Relaxed structures: ThCrS3

Films of ThCrS3 with (100) faces were cut to different thicknesses. Each has the bulk's composition, and bare surfaces. The in-plane lattice was held at the bulk's, and all atoms relaxed.

ThCrS3 (Pnma), spin-polarized, not the ground state, relaxed in PBEsol:
{"group": "Pnma", "cell": {"a": 7.092, "b": 8.882, "c": 5.837}, "sites": [["Cr", "4a", 0, 0, 0], ["S", "4c", 0.0287, 0.75, 0.1148], ["S", "8d", 0.1866, 0.5465, 0.6577], ["Th", "4c", 0.1075, 0.25, 0.4326]]}

ThCrS3 (Pnma), spin-polarized, not the ground state, relaxed in r2SCAN (doubtful):
{"group": "Pnma", "cell": {"a": 7.47, "b": 8.923, "c": 6.263}, "sites": [["Cr", "4a", 0, 0, 0], ["S", "4c", 0.04, 0.75, 0.1358], ["S", "8d", 0.1683, 0.557, 0.6759], ["Th", "4c", 0.1168, 0.25, 0.4529]]}

The (100) surface of ThCrS3 (Pnma), 3.5 Å film, spin-polarized, not the ground state, relaxed in PBEsol:
10
Lattice="8.8822 0 0 0 5.8376 0 0 0 15.6498" pbc="T T F"
S 0.225 3.881 6.486
S 4.216 3.881 6.486
S 6.662 0.131 6.948
Th 6.662 2.859 7.504
Cr 0 0 7.825
Cr 4.441 0 7.825
Th 2.221 2.979 8.146
S 2.221 5.707 8.702
S 4.666 1.956 9.164
S 8.657 1.956 9.164

The (100) surface of ThCrS3 (Pnma), 3.5 Å film, spin-polarized, not the ground state, relaxed in r2SCAN:
10
Lattice="8.9229 0 0 0 6.2628 0 0 0 15.6498" pbc="T T F"
S 0.076 4.216 6.521
S 4.385 4.216 6.521
S 6.692 0.395 6.871
Th 6.692 2.949 7.639
Cr 0 0 7.825
Cr 4.461 0 7.825
Th 2.231 3.314 8.011
S 2.231 5.868 8.779
S 4.538 2.047 9.129
S 8.847 2.047 9.129

The (100) surface of ThCrS3 (Pnma), 7.1 Å film, spin-polarized, not the ground state, relaxed in PBEsol:
20
Lattice="8.8822 0 0 0 5.8376 0 0 0 19.1961" pbc="T T F"
S 4.652 3.847 6.449
S 8.671 3.847 6.449
Th 2.221 2.778 7.183
S 6.662 0.637 7.295
Cr 4.484 5.787 7.854
Cr 8.839 5.787 7.854
S 2.221 5.293 8.118
Th 6.662 3.195 8.3
S 0.472 1.927 9.124
S 3.969 1.927 9.124
S 4.913 4.845 10.072
S 8.411 4.845 10.072
Th 2.221 0.276 10.897
S 6.662 2.375 11.078
Cr 0.043 2.868 11.342
Cr 4.398 2.868 11.342
S 2.221 3.556 11.901
Th 6.662 5.696 12.013
S 0.211 0.929 12.747
S 4.23 0.929 12.747

The (100) surface of ThCrS3 (Pnma), 7.1 Å film, spin-polarized, not the ground state, relaxed in r2SCAN:
20
Lattice="8.9229 0 0 0 6.2628 0 0 0 19.1961" pbc="T T F"
S 4.705 4.153 6.485
S 8.679 4.153 6.485
S 6.692 0.785 7.245
Th 2.231 3.136 7.257
Cr 4.535 6.211 7.811
Cr 8.849 6.211 7.811
S 2.231 5.656 8.119
Th 6.692 3.32 8.301
S 0.483 1.976 9.083
S 3.979 1.976 9.083
S 4.944 5.107 10.113
S 8.44 5.107 10.113
Th 2.231 0.189 10.895
S 6.692 2.525 11.078
Cr 0.074 3.08 11.385
Cr 4.388 3.08 11.385
Th 6.692 0.004 11.939
S 2.231 3.916 11.951
S 0.244 1.022 12.711
S 4.218 1.022 12.711

The (100) surface of ThCrS3 (Pnma), 10.6 Å film, spin-polarized, not the ground state, relaxed in PBEsol:
30
Lattice="8.8822 0 0 0 5.8376 0 0 0 22.7424" pbc="T T F"
S 4.691 3.999 6.544
S 8.632 3.999 6.544
S 2.221 0.165 7.297
Th 2.221 3.109 7.311
S 6.662 0.713 7.4
Cr 4.491 0.067 7.952
Cr 8.832 0.067 7.952
Th 6.662 3.285 8.399
S 0.425 2.07 9.199
S 4.016 2.07 9.199
S 4.911 4.917 10.088
S 8.412 4.917 10.088
Th 2.221 0.369 10.528
S 6.662 2.209 11.083
Cr 0 2.919 11.371
Cr 4.441 2.919 11.371
S 2.221 3.629 11.659
Th 6.662 5.469 12.214
S 0.47 0.921 12.654
S 3.971 0.921 12.654
S 4.866 3.768 13.543
S 8.457 3.768 13.543
Th 2.221 2.553 14.343
Cr 0.05 5.771 14.79
Cr 4.391 5.771 14.79
S 2.221 5.124 15.342
Th 6.662 2.729 15.431
S 6.662 5.673 15.445
S 0.25 1.839 16.198
S 4.191 1.839 16.198

The (100) surface of ThCrS3 (Pnma), 14.2 Å film, spin-polarized, not the ground state, relaxed in PBEsol:
40
Lattice="8.8822 0 0 0 5.8376 0 0 0 26.2887" pbc="T T F"
S 4.675 3.892 6.546
S 8.649 3.892 6.546
S 2.221 0.081 7.332
S 6.662 0.609 7.381
Th 2.221 3.025 7.365
Cr 4.498 5.807 7.96
Cr 8.825 5.807 7.96
Th 6.662 3.183 8.389
S 0.392 1.96 9.225
S 4.049 1.96 9.225
S 4.867 4.783 10.08
S 8.456 4.783 10.08
Th 2.221 0.334 10.555
S 6.662 2.152 11.079
Cr 4.464 2.808 11.445
Cr 8.859 2.808 11.445
S 2.221 3.527 11.547
Th 6.662 5.374 12.141
S 0.452 0.796 12.682
S 3.989 0.796 12.682
S 4.894 3.715 13.607
S 8.43 3.715 13.607
Th 2.221 2.455 14.148
S 6.662 0.609 14.742
Cr 0.023 5.727 14.844
Cr 4.418 5.727 14.844
S 2.221 5.071 15.21
Th 6.662 3.253 15.734
S 0.426 1.864 16.209
S 4.015 1.864 16.209
S 4.833 4.879 17.064
S 8.49 4.879 17.064
Th 2.221 0.264 17.9
Cr 0.057 2.888 18.329
Cr 4.384 2.888 18.329
Th 6.662 0.106 18.923
S 2.221 3.527 18.908
S 6.662 2.999 18.957
S 0.234 0.973 19.743
S 4.207 0.973 19.743
